Relaxed structures: TiSiO4

In TiSiO4, every Ti atom was replaced by Zr, Sn or Hf. Each began in the structure of TiSiO4, and the atoms and the lattice relaxed within its symmetry.

TiSiO4 (F-43m), relaxed in LDA (ABINIT):
{"group": "F-43m", "cell": {"a": 7.831}, "sites": [["O", "16e", 0.1186, 0.1186, 0.6186], ["Si", "4b", 0, 0, 0.5], ["Ti", "4d", 0.25, 0.25, 0.75]]}

ZrSiO4 (F-43m), relaxed in PBEsol (VASP):
{"group": "F-43m", "cell": {"a": 8.252}, "sites": [["O", "16e", 0.114, 0.114, 0.614], ["Si", "4b", 0, 0, 0.5], ["Zr", "4d", 0.25, 0.25, 0.75]]}

SnSiO4 (F-43m), unstable to distortion according to a learned potential, relaxed in LDA (ABINIT):
{"group": "F-43m", "cell": {"a": 8.063}, "sites": [["O", "16e", 0.1144, 0.1144, 0.6145], ["Si", "4b", 0, 0, 0.5], ["Sn", "4d", 0.25, 0.25, 0.75]]}

HfSiO4 (F-43m), relaxed in PBEsol (VASP):
{"group": "F-43m", "cell": {"a": 8.2}, "sites": [["Hf", "4d", 0.25, 0.25, 0.75], ["O", "16e", 0.1146, 0.1146, 0.6146], ["Si", "4b", 0, 0, 0.5]]}

HfSiO4 (F-43m), relaxed in LDA (ABINIT):
{"group": "F-43m", "cell": {"a": 8.113}, "sites": [["Hf", "4d", 0.25, 0.25, 0.75], ["O", "16e", 0.1145, 0.1145, 0.6145], ["Si", "4b", 0, 0, 0.5]]}

SnSiO4 (F-43m), held on the lattice of TiSiO4, relaxed in PBEsol (VASP):
{"group": "F-43m", "cell": {"a": 7.908}, "sites": [["O", "16e", 0.1149, 0.1149, 0.6149], ["Si", "4b", 0, 0, 0.5], ["Sn", "4d", 0.25, 0.25, 0.75]]}

SnSiO4 (F-43m), held on the lattice of TiSiO4, relaxed in LDA (ABINIT):
{"group": "F-43m", "cell": {"a": 7.831}, "sites": [["O", "16e", 0.1146, 0.1146, 0.6146], ["Si", "4b", 0, 0, 0.5], ["Sn", "4d", 0.25, 0.25, 0.75]]}
